Crystal record: MgY2Pd3 (P4/mmm)

MgY2Pd3 was derived from MgSc2Pd3 (P4/mmm) by replacing Sc by Y.

How was it computed?
r2SCAN: meta-GGA DFT (our DFT code), gave the structure
HSE06: hybrid DFT (our DFT code), relaxed for itself
PBEsol: plane-wave DFT (our DFT code), relaxed for itself
PET-OMat-S: machine-learned potential, relaxed for itself

Computing times, on virtual CPUs of a shared AMD EPYC server
Method | k-points | One run
r2SCAN (our DFT code) | 11×11×4 | 51 s on 1 CPU
r2SCAN (VASP) | 11×11×4 | not given
PBEsol (our DFT code) | 11×11×4 | 33 s on 1 CPU
r2SCAN+SOC (our DFT code) | 11×11×4 | 59 s on 2 CPUs
OFR2 (VASP) | 11×11×4 | not given
HSE06 (our DFT code) | 9×9×3 | 42 s on 4 CPUs
PET-OMat-S | n/a | under 1 s on 1 CPU
One run is the wall time to compute the 6-atom cell from scratch, at fixed geometry with those k-points, plus any analysis of its bands, orbitals and charges, which differs between methods.

HSE06 tends to make a metal's bands too wide and its moments too large, so a GGA is often nearer to measurement. The density of states is a broadened average over interpolated bands, and can be 20% or more from the value at the Fermi level itself. A review of the runs doubts the density of states from r2SCAN (our DFT code), r2SCAN+SOC (our DFT code), PBEsol (our DFT code), OFR2 (VASP) and HSE06 (our DFT code), as the k-mesh, or the interpolation on it, may be too coarse.

Where are the atoms?
data_MgY2Pd3
_symmetry_space_group_name_H-M 'P4/mmm'
_symmetry_Int_Tables_number 123
_cell_length_a 3.413
_cell_length_b 3.413
_cell_length_c 10.114
_cell_angle_alpha 90
_cell_angle_beta 90
_cell_angle_gamma 90
loop_
_atom_site_label
_atom_site_fract_x
_atom_site_fract_y
_atom_site_fract_z
Mg1 0 0 0
Y1 0 0 0.3226
Pd1 0.5 0.5 0.5
Pd2 0.5 0.5 0.1459

What does the calculation predict?
Formation energy (eV/atom): r2SCAN gives −0.831, HSE06 gives −0.959, PBEsol gives −0.796, PET-OMat-S gives −0.821
Volume per atom (Å³): r2SCAN gives 19.63, HSE06 gives 19.82, PBEsol gives 19.13, PET-OMat-S gives 19.99
Bulk modulus (GPa): HSE06 gives 90, PBEsol gives 99, PET-OMat-S gives 86
Density of states at E_F (states/eV per atom): r2SCAN gives 0.44, HSE06 gives 0.42, PBEsol gives 0.48
Shear modulus (GPa): PBEsol gives 37, PET-OMat-S gives 32
Debye temperature from elasticity (K): PBEsol gives 275, PET-OMat-S gives 258

It has no band gap in r2SCAN. It has none in HSE06 either.

What is known of its stability?
At 0 K, PBEsol finds no imaginary vibration at the zone centre.